K2Ag2ZrS4 (C222)

The starting structure is a calculated one, made by putting other elements into a structure from the Materials Project or the Crystallography Open Database and relaxing it with the learned potential PET-OMat.

How was it computed?
Our DFT code relaxed the cell in r2SCAN, with our DFT code's soft PAW datasets, plane waves to 500 eV, Gaussian smearing of 0.02 eV. That geometry also served for the hybrid HSE06 (our DFT code) and the hybrid DD-r2SCANH+SOC (our DFT code). A copy was also relaxed with PBEsol (our DFT code).

Computing times, on virtual CPUs of a shared AMD EPYC server
Method | k-points | One run
r2SCAN (our DFT code) | 5×5×4 | 60 s on 1 CPU
PBEsol (our DFT code) | 5×5×4 | 37 s on 1 CPU
SCAN+rVV10 (VASP) | 5×5×4 | not given
rSCAN (GPAW) | 5×5×4 | not given
HSE06 (our DFT code) | 3×3×3 | 59 s on 1 CPU
DD-r2SCANH+SOC (our DFT code) | 3×3×3 | 2.8 min on 4 CPUs
One run is the wall time to compute the 9-atom cell from scratch, at fixed geometry with those k-points, plus any analysis of its bands, orbitals and charges, which differs between methods. One run of DD-r2SCANH+SOC (our DFT code) leaves out the run for its permittivity.

The formation energy's elemental references include the S8 molecule. DD-r2SCANH is a dielectric-dependent global hybrid on r2SCAN, whose share of exact exchange is 1/ε∞. By the cell's electronic permittivity in r2SCAN, 1/ε∞ is 23.0%.

Where are the atoms?
The crystal is orthorhombic (C222). Its primitive cell in extended XYZ format, in Å:
9
Lattice="3.0142 -6.6168 0 3.0142 6.6168 0 0 0 6.0079" pbc="T T T"
S 4.39 -1.453 4.635
S 1.638 1.453 4.635
S 4.39 1.453 1.373
S 1.638 -1.453 1.373
K 1.507 3.308 1.574
K 1.507 -3.308 4.434
Zr 3.014 0 0
Ag 0 0 0
Ag 3.014 0 3.004

What is known of its stability?
At 0 K, r2SCAN finds a vibration that is very soft or unstable.

What does the calculation predict?
Property | Method and value
Band gap (eV) | r2SCAN gives 2.25, HSE06 gives 2.78, PBEsol gives 1.82, DD-r2SCANH+SOC gives 3.61
Formation energy (eV/atom) | r2SCAN gives −1.196, PBEsol gives −1.035
Volume per atom (Å³) | r2SCAN gives 26.63, PBEsol gives 25.42
Mean static permittivity | PBEsol gives 13.2
Harmonic-mean electron mass (m_e) | r2SCAN gives 0.433, PBEsol gives 0.387
Harmonic-mean hole mass (m_e) | r2SCAN gives 0.86
Mean electronic permittivity | r2SCAN gives 4.34, PBEsol gives 4.94

In r2SCAN the gap is indirect; the valence edge is mainly S p and Ag d.